Relaxed structures: TaNb2N3

One point defect at a time was put into TaNb2N3: Nb vacancy; Ta vacancy; Nb-on-Ta antisite. The perfect cell has 24 atoms. Its lattice was held, and the atoms relaxed.

A neutral Nb vacancy in TaNb2N3 (P-6m2), 24-atom cell, relaxed in PBE (Quantum ESPRESSO):
{"group": "P3m1", "cell": {"a": 5.914, "c": 8.667}, "sites": [["N", "1b", "1/3", "2/3", 0.0044], ["N", "1b", "1/3", "2/3", 0.3306], ["N", "1b", "1/3", "2/3", 0.6652], ["N", "3d", 0.3306, 0.1653, 0.6653], ["N", "3d", 0.3501, 0.175, 0.3385], ["N", "3d", 0.3501, 0.1751, 0.9962], ["Nb", "1a", 0, 0, 0.8466], ["Nb", "3d", 0.5015, 0.0031, 0.8338], ["Nb", "3d", 0.5055, 0.0109, 0.1663], ["Ta", "1a", 0, 0, 0.4863], ["Ta", "3d", 0.5012, 0.0025, 0.5001]]}

A neutral Ta vacancy in TaNb2N3 (P-6m2), 24-atom cell, relaxed in PBE (Quantum ESPRESSO):
{"group": "P-6m2", "cell": {"a": 5.914, "c": 8.667}, "sites": [["N", "1c", "1/3", "2/3", 0], ["N", "2h", "1/3", "2/3", 0.3406], ["N", "3j", 0.33, 0.165, 0], ["N", "6n", 0.3511, 0.1755, 0.3317], ["Nb", "2g", 0, 0, 0.1796], ["Nb", "6n", 0.5016, 0.0032, 0.1666], ["Ta", "3k", 0.5066, 0.0132, 0.5]]}

A neutral Nb-on-Ta antisite in TaNb2N3 (P-6m2), 24-atom cell, relaxed in PBE (Quantum ESPRESSO):
{"group": "P-6m2", "cell": {"a": 5.914, "c": 8.667}, "sites": [["N", "1c", "1/3", "2/3", 0], ["N", "2h", "1/3", "2/3", 0.3347], ["N", "3j", 0.3332, 0.1666, 0], ["N", "6n", 0.3356, 0.1678, 0.334], ["Nb", "1b", 0, 0, 0.5], ["Nb", "2g", 0, 0, 0.1669], ["Nb", "6n", 0.5, 0, 0.1664], ["Ta", "3k", 0.5005, 0.0009, 0.5]]}
